Relaxed structures: TlCdCl3

In TlCdCl3, one Cl atom in 18 (site 2 of 2) was replaced by Se or Br. All runs used one cell of 30 atoms, in which the atoms and the lattice relaxed.

TlCdCl3 (Imma), relaxed in HSE06 (our DFT code):
{"group": "Imma", "cell": {"a": 7.331, "b": 10.248, "c": 7.431}, "sites": [["Cd", "4a", 0, 0, 0], ["Cl", "4e", 0, 0.25, 0.078], ["Cl", "8g", 0.25, 0.0436, 0.75], ["Tl", "4e", 0, 0.25, 0.5151]]}

TlCdCl3 (Imma), relaxed in r2SCAN0 (our DFT code):
{"group": "Imma", "cell": {"a": 7.256, "b": 10.162, "c": 7.389}, "sites": [["Cd", "4a", 0, 0, 0], ["Cl", "4e", 0, 0.25, 0.0764], ["Cl", "8g", 0.25, 0.0426, 0.75], ["Tl", "4e", 0, 0.25, 0.5132]]}

TlCdCl3 (Imma), relaxed in LDA (CP2K):
{"group": "Imma", "cell": {"a": 7.053, "b": 9.911, "c": 7.344}, "sites": [["Cd", "4a", 0, 0, 0], ["Cl", "4e", 0, 0.25, 0.0932], ["Cl", "8g", 0.25, 0.0537, 0.75], ["Tl", "4e", 0, 0.25, 0.5156]]}

Se substituting for Cl (site 2 of 2) in TlCdCl3 (Imma), 1 in 18, spin-polarized, relaxed in HSE06 (our DFT code):
30
Lattice="0.0039 -7.4373 -0.0055 8.4047 0 6.0099 -2.1908 -3.7034 11.9456" pbc="T T T"
Cl 1.599 -7.152 1.372
Cd 1.102 -1.837 3.053
Se -0.562 -7.432 4.095
Tl 3.281 -5.431 4.367
Cl 3.237 -1.222 4.478
Cl 0.374 -3.714 4.768
Cl 6.684 -7.273 4.862
Cd -1.014 -5.59 6.012
Cd 5.262 -1.854 5.963
Cl 3.842 -3.714 7.248
Cl 7.361 -2.435 7.398
Cl 1.025 -6.205 7.572
Tl 7.091 -5.628 7.566
Tl 0.934 -1.996 7.649
Cl 4.49 -7.432 7.707
Cd 3.085 -5.573 9.008
Tl 5.193 -1.8 10.221
Cl -1.003 -8.709 10.278
Cl 1.632 -3.831 10.352
Cl 5.122 -4.993 10.53
Cl 2.506 -7.591 10.704
Tl -1.199 -5.482 10.686
Cd 0.958 -9.265 11.98
Cl 5.964 -7.713 13.03
Tl 3.274 -5.649 13.312
Cl 2.955 -9.858 13.624
Cl 0.314 -7.163 13.565
Cl 6.488 -3.967 13.814
Cd 5.2 -9.303 14.93
Cl 3.873 -7.3 16.099

Se substituting for Cl (site 2 of 2) in TlCdCl3 (Imma), 1 in 18, spin-polarized, relaxed in PBEsol (our DFT code):
30
Lattice="-0.0277 -7.2587 0.0387 8.238 0 5.8907 -2.1984 -3.6946 11.7799" pbc="T T T"
Cl 1.507 -6.887 1.389
Cd 1.063 -1.738 3.045
Tl 3.163 -5.22 4.271
Cl 3.083 -1.09 4.517
Cl 0.326 -3.651 4.703
Cl 6.533 -7.025 4.901
Cd -1.005 -5.564 5.937
Cd 5.133 -1.82 5.858
Cl 3.721 -3.651 7.131
Cl 7.215 -2.464 7.256
Cl 1.041 -6.212 7.373
Tl 6.928 -5.495 7.536
Tl 0.834 -2.083 7.528
Cl 4.437 -7.28 7.672
Cd 2.973 -5.483 8.878
Se 7.47 -7.28 9.841
Tl 5.142 -1.807 10.035
Cl -1.013 -8.502 10.126
Cl 1.474 -3.866 10.203
Cl 4.969 -4.838 10.396
Cl 2.493 -7.536 10.551
Tl -1.272 -5.397 10.656
Cd 0.883 -9.083 11.838
Cl 5.782 -7.674 12.822
Tl 3.243 -5.6 13.046
Cl 0.316 -6.959 13.371
Cl 2.799 -9.753 13.502
Cl 6.326 -4.038 13.671
Cd 5.031 -9.173 14.743
Cl 3.704 -7.131 15.791

Se substituting for Cl (site 2 of 2) in TlCdCl3 (Imma), 1 in 18, spin-polarized, relaxed in r2SCAN (our DFT code):
30
Lattice="0.0175 -7.4207 -0.0244 8.3084 0 5.9411 -2.1727 -3.6607 11.8185" pbc="T T T"
Cl 1.584 -7.191 1.293
Cd 1.07 -1.835 2.996
Se -0.55 -7.404 4.033
Tl 3.226 -5.42 4.328
Cl 3.219 -1.214 4.374
Cl 0.398 -3.694 4.73
Cl 6.651 -7.289 4.809
Cd -1.025 -5.553 5.926
Cd 5.203 -1.848 5.893
Cl 3.779 -3.694 7.147
Cl 7.282 -2.469 7.329
Cl 0.974 -6.174 7.514
Tl 7.04 -5.627 7.477
Tl 0.933 -1.967 7.535
Cl 4.431 -7.404 7.595
Cd 3.052 -5.54 8.901
Tl 5.163 -9.181 10.103
Cl -0.98 -8.64 10.151
Cl 1.623 -3.77 10.223
Cl 5.084 -4.919 10.403
Tl -1.163 -5.445 10.521
Cl 2.513 -7.519 10.597
Cd 0.958 -9.212 11.833
Cl 5.855 -7.618 12.88
Tl 3.201 -5.603 13.198
Cl 0.315 -7.171 13.432
Cl 2.928 -9.829 13.467
Cl 6.433 -3.877 13.655
Cd 5.146 -9.257 14.757
Cl 3.82 -7.278 15.931

Se substituting for Cl (site 2 of 2) in TlCdCl3 (Imma), 1 in 18, spin-polarized, relaxed in r2SCAN0 (our DFT code):
30
Lattice="0.0346 -7.422 -0.0484 8.2998 0 5.9349 -2.1606 -3.6178 11.7925" pbc="T T T"
Cl 1.614 -7.234 1.251
Cd 1.076 -1.852 2.968
Se -0.436 -7.391 4.073
Tl 3.233 -5.455 4.32
Cl 3.266 -1.261 4.294
Cl 6.665 -7.332 4.744
Cl 0.417 -3.68 4.72
Cd -1.028 -5.508 5.91
Cd 5.202 -1.846 5.886
Cl 3.772 -3.68 7.119
Tl 7.053 -5.618 7.401
Cl 7.255 -2.431 7.352
Cl 4.397 -7.391 7.529
Tl 0.949 -1.905 7.513
Cl 0.936 -6.099 7.553
Cd 3.067 -5.514 8.87
Tl 5.135 -9.164 10.084
Cl -0.962 -8.632 10.114
Cl 1.687 -3.698 10.198
Cl 5.119 -4.929 10.339
Tl -1.115 -5.416 10.45
Cl 2.495 -7.45 10.576
Cd 0.978 -9.187 11.787
Cl 5.856 -7.548 12.86
Tl 3.184 -5.561 13.209
Cl 2.95 -9.768 13.415
Cl 0.292 -7.178 13.392
Cl 6.422 -3.8 13.59
Cd 5.161 -9.213 14.71
Cl 3.851 -7.28 15.943

Br substituting for Cl (site 2 of 2) in TlCdCl3 (Imma), 1 in 18, relaxed in HSE06 (our DFT code):
30
Lattice="0.0232 -7.4339 -0.0325 8.3355 0 5.9605 -2.2668 -3.6585 11.9788" pbc="T T T"
Cl 2.429 -3.937 1.834
Cd 1.042 -1.955 2.915
Br -0.375 -7.414 4.224
Cl 5.819 -3.906 4.279
Cl 3.163 -1.362 4.409
Tl 3.005 -5.546 4.621
Cl 0.356 -3.697 4.771
Cd 5.215 -1.883 5.977
Cl 3.736 -3.697 7.188
Tl 7.344 -5.73 7.253
Tl 1.07 -1.849 7.326
Cl 0.921 -6.033 7.545
Cl 7.251 -2.518 7.466
Cl 4.429 -7.414 7.659
Cd 3.068 -5.512 8.98
Cl 1.657 -3.489 10.1
Tl -1.048 -5.424 10.28
Cl 5.135 -4.877 10.425
Tl 4.987 -9.099 10.549
Cl -1.272 -8.664 10.595
Cl 2.239 -7.22 10.786
Cd 0.914 -9.265 11.928
Cd 7.157 -5.44 11.981
Cl -0.428 -3.865 13.109
Cl 3.097 -9.823 13.295
Cl 5.725 -7.188 13.313
Tl 2.848 -5.629 13.64
Cl 6.582 -3.458 13.643
Cd 5.066 -9.223 14.932
Cl 4.39 -3.834 16.587

Br substituting for Cl (site 2 of 2) in TlCdCl3 (Imma), 1 in 18, relaxed in PBEsol (our DFT code):
30
Lattice="0.0262 -7.2994 -0.0367 8.1666 0 5.8397 -2.2429 -3.5837 11.7668" pbc="T T T"
Cl 2.398 -3.952 1.873
Cd 1.012 -1.937 2.838
Br -0.375 -7.277 4.143
Cl 5.63 -3.929 4.214
Cl 3.102 -1.326 4.315
Tl 2.876 -5.488 4.618
Cl 0.383 -3.628 4.712
Cd 5.129 -1.867 5.861
Cl 3.61 -3.628 7.02
Tl 7.207 -5.689 7.068
Tl 1.1 -1.767 7.102
Cl 0.886 -5.929 7.413
Cl 7.049 -2.567 7.393
Cl 4.336 -7.277 7.512
Cd 3.005 -5.388 8.832
Cl 1.608 -3.327 9.838
Tl -0.964 -5.301 10.002
Cl 5.076 -4.688 10.154
Tl 4.844 -8.866 10.371
Cl -1.309 -8.435 10.469
Cl 2.169 -6.992 10.663
Cd 0.88 -9.086 11.709
Cd 6.979 -5.318 11.753
Cl -0.442 -3.858 12.803
Cl 3.066 -9.703 12.981
Cl 5.53 -6.981 13.082
Cl 6.515 -3.303 13.377
Tl 2.71 -5.538 13.494
Cd 4.948 -9.052 14.65
Cl 4.349 -3.847 16.245

Br substituting for Cl (site 2 of 2) in TlCdCl3 (Imma), 1 in 18, relaxed in r2SCAN (our DFT code):
30
Lattice="0.0225 -7.4035 -0.0314 8.2704 0 5.9139 -2.2442 -3.645 11.8783" pbc="T T T"
Cl 2.418 -3.924 1.833
Cd 1.037 -1.946 2.894
Br -0.375 -7.385 4.186
Cl 5.761 -3.886 4.245
Cl 3.138 -1.345 4.372
Tl 2.985 -5.534 4.59
Cl 0.366 -3.683 4.74
Cd 5.177 -1.876 5.928
Cl 3.705 -3.683 7.128
Tl 7.283 -5.704 7.191
Tl 1.071 -1.832 7.267
Cl 7.199 -2.52 7.406
Cl 0.914 -6.021 7.483
Cl 4.397 -7.385 7.599
Cd 3.046 -5.49 8.908
Cl 1.642 -3.48 10.006
Tl -1.039 -5.406 10.192
Cl 5.098 -4.845 10.344
Tl 4.944 -9.065 10.462
Cl -1.258 -8.614 10.507
Cl 2.225 -7.194 10.706
Cd 0.91 -9.23 11.832
Cd 7.106 -5.42 11.886
Cl -0.427 -3.848 12.988
Cl 3.076 -9.8 13.186
Cl 5.67 -7.162 13.201
Tl 2.827 -5.604 13.526
Cl 6.549 -3.441 13.536
Cd 5.031 -9.185 14.808
Cl 4.368 -3.817 16.448

Br substituting for Cl (site 2 of 2) in TlCdCl3 (Imma), 1 in 18, relaxed in r2SCAN0 (our DFT code):
30
Lattice="0.024 -7.3903 -0.0336 8.2688 0 5.9128 -2.234 -3.6344 11.8625" pbc="T T T"
Cl 2.404 -3.904 1.811
Cd 1.04 -1.939 2.892
Br -0.351 -7.37 4.194
Cl 5.784 -3.864 4.25
Cl 3.14 -1.361 4.369
Tl 2.993 -5.521 4.573
Cl 0.355 -3.675 4.723
Cd 5.173 -1.868 5.923
Cl 3.72 -3.675 7.13
Tl 7.279 -5.675 7.2
Tl 1.065 -1.828 7.268
Cl 7.199 -2.482 7.4
Cl 0.92 -5.989 7.474
Cl 4.384 -7.37 7.579
Cd 3.048 -5.482 8.895
Cl 1.662 -3.486 10.014
Tl -1.041 -5.4 10.194
Cl 5.101 -4.868 10.334
Tl 4.962 -9.065 10.442
Cl -1.239 -8.62 10.478
Cl 2.228 -7.194 10.677
Cd 0.92 -9.209 11.815
Cd 7.112 -5.411 11.877
Cl -0.409 -3.825 12.989
Cl 3.075 -9.754 13.184
Cl 5.695 -7.159 13.191
Tl 2.846 -5.585 13.496
Cl 6.53 -3.446 13.517
Cd 5.038 -9.165 14.794
Cl 4.36 -3.791 16.433

Br substituting for Cl (site 2 of 2) in TlCdCl3 (Imma), 1 in 18, relaxed in LDA (CP2K):
30
Lattice="0.0254 -7.2517 -0.0355 8.0536 0 5.7589 -2.2328 -3.5618 11.6333" pbc="T T T"
Cl 2.402 -3.974 1.907
Cd 0.993 -1.948 2.782
Br -0.367 -7.23 4.103
Cl 5.499 -3.953 4.155
Cl 3.066 -1.303 4.243
Tl 2.815 -5.501 4.601
Cl 0.418 -3.605 4.691
Cd 5.078 -1.874 5.774
Cl 3.515 -3.605 6.905
Tl 7.052 -5.67 7.01
Tl 1.108 -1.708 6.988
Cl 0.85 -5.906 7.342
Cl 4.247 -7.23 7.402
Cl 6.862 -2.611 7.419
Cd 2.95 -5.335 8.75
Cl 1.554 -3.256 9.672
Tl -0.95 -5.28 9.863
Cl 5.083 -4.598 9.906
Tl 4.783 -8.791 10.183
Cl -1.362 -8.32 10.426
Cl 2.137 -6.906 10.589
Cd 0.846 -9.03 11.577
Cd 6.851 -5.261 11.611
Cl -0.486 -3.87 12.607
Cl 3.062 -9.703 12.75
Cl 5.384 -6.901 12.91
Cl 6.479 -3.235 13.228
Tl 2.637 -5.491 13.358
Cd 4.865 -8.993 14.467
Cl 4.322 -3.864 16.044
